Computed properties of Cu2Fe5Pd (Imm2)

This crystal was derived from Mn2Fe5Ni (Imm2; itself made from MnFe3 by substitution) by replacing Ni by Pd, then replacing Mn by Cu.

How was it computed?
PBEsol: plane-wave DFT (our DFT code), gave the structure
HSE06: hybrid DFT (our DFT code), at the PBEsol geometry
SevenNet-0: machine-learned potential, relaxed for itself

Computing times, on virtual CPUs of a shared AMD EPYC server
Method | k-points | One run
PBEsol (our DFT code) | 14×14×14 | 3.8 min on 12 CPUs
r2SCAN (VASP) | 14×14×14 | not given
HSE06 (our DFT code) | 11×11×11 | 4.8 min on 16 CPUs
HISS (our DFT code) | 11×11×11 | 5.8 min on 16 CPUs
SevenNet-0 | n/a | under 1 s on 1 CPU
PBEsol+DMFT (w2dynamics) | 14×14×14 | not given
One run is the wall time to compute the 8-atom cell from scratch, at fixed geometry with those k-points, plus any analysis of its bands, orbitals and charges, which differs between methods. DMFT's k-points and times are for primitive cells, which can have fewer atoms, and one run covers its bands and all the iterations of its loop.

HSE06 tends to make a metal's bands too wide and its moments too large, so a GGA is often nearer to measurement. The density of states is a broadened average over interpolated bands, and can be 20% or more from the value at the Fermi level itself. Bulk Cu2Fe5Pd was computed with parallel spins. At its relaxed geometry under PBEsol, the lower of two antiparallel starts ends within 15 meV per magnetic atom, so the true order is left open.

Where are the atoms?
The crystal is orthorhombic (Imm2). Its primitive cell in extended XYZ format, in Å:
8
Lattice="-2.5174 0 0 0 0 -4.4198 1.2587 -8.4928 -2.2099" pbc="T T T"
Cu 0 -4.251 -1.491
Cu -1.259 -4.241 -3.701
Fe 0 0 -1.465
Fe -1.259 -2.161 -0.747
Fe 0 -6.332 -2.957
Fe 0 -2.164 -2.929
Fe -1.259 -6.329 -5.139
Pd -1.259 0 -3.671

What does the calculation predict?
Formation energy (eV/atom): PBEsol gives 0.165, SevenNet-0 gives 0.051
Spin moment per atom (μB): PBEsol gives 1.62, HSE06 gives 1.94
Volume per atom (Å³): PBEsol gives 11.81, SevenNet-0 gives 12.29
Density of states at E_F (states/eV per atom): PBEsol gives 0.90, HSE06 gives 0.31

It has no band gap in PBEsol, and the states at the Fermi level are mainly Fe d. It has none in HSE06 or HISS either. Dynamical mean-field theory (PBEsol+DMFT in w2dynamics; U = 6.6 eV and J = 0.82 eV on Fe d; U = 5.1 eV and J = 0.7 eV on Pd d) describes the paramagnet at 600 K. Such results depend on U and J. The paramagnet is a metal whose carriers scatter strongly off the large moments of Fe, so no mass enhancement is given. It has unscreened d moments of up to 2.0 μB.

What is known of its stability?
At 0 K, SevenNet-0 finds almost no stiffness against one strain. In PBEsol it is unstable against its elements.